Relaxed structures: Ge2Sn2S3Se

Hydrostatic pressure was applied to Ge2Sn2S3Se. The atoms and the lattice relaxed at each pressure.

Ge2Sn2S3Se (Pm), relaxed in PBEsol (VASP):
{"group": "Pm", "cell": {"a": 6.807, "b": 3.937, "c": 7.046, "beta": 109.25}, "sites": [["Ge", "1a", 0.4869, 0, 0.5121], ["Ge", "1b", 0.0234, 0.5, 0.5019], ["S", "1a", 0.2387, 0, 0.706], ["S", "1a", 0.7524, 0, 0.243], ["S", "1b", 0.2464, 0.5, 0.2708], ["Se", "1b", 0.736, 0.5, 0.7317], ["Sn", "1a", 0.0071, 0, 0.0201], ["Sn", "1b", 0.509, 0.5, 0.0144]]}

Ge2Sn2S3Se (Pm), at 2 GPa, relaxed in PBEsol (VASP):
{"group": "Pm", "cell": {"a": 6.735, "b": 3.901, "c": 6.899, "beta": 109.28}, "sites": [["Ge", "1a", 0.4852, 0, 0.5038], ["Ge", "1b", 0.0143, 0.5, 0.5022], ["S", "1a", 0.2413, 0, 0.7144], ["S", "1a", 0.7555, 0, 0.2525], ["S", "1b", 0.2531, 0.5, 0.2702], ["Se", "1b", 0.7414, 0.5, 0.7299], ["Sn", "1a", 0.0053, 0, 0.0148], ["Sn", "1b", 0.5038, 0.5, 0.0122]]}

Ge2Sn2S3Se (Pm), at 4 GPa, relaxed in PBEsol (VASP):
{"group": "Pm", "cell": {"a": 6.684, "b": 3.866, "c": 6.809, "beta": 109.27}, "sites": [["Ge", "1a", 0.4859, 0, 0.5005], ["Ge", "1b", 0.0101, 0.5, 0.5001], ["S", "1a", 0.2426, 0, 0.7191], ["S", "1a", 0.7569, 0, 0.2584], ["S", "1b", 0.2553, 0.5, 0.2704], ["Se", "1b", 0.7428, 0.5, 0.7297], ["Sn", "1a", 0.0056, 0, 0.0123], ["Sn", "1b", 0.501, 0.5, 0.0096]]}

Ge2Sn2S3Se (Pm), at 6 GPa, relaxed in PBEsol (VASP):
{"group": "Pm", "cell": {"a": 6.633, "b": 3.835, "c": 6.744, "beta": 109.25}, "sites": [["Ge", "1a", 0.4873, 0, 0.498], ["Ge", "1b", 0.0079, 0.5, 0.4986], ["S", "1a", 0.2429, 0, 0.7219], ["S", "1a", 0.7572, 0, 0.2621], ["S", "1b", 0.2562, 0.5, 0.2712], ["Se", "1b", 0.7432, 0.5, 0.7298], ["Sn", "1a", 0.0062, 0, 0.0109], ["Sn", "1b", 0.4991, 0.5, 0.0074]]}
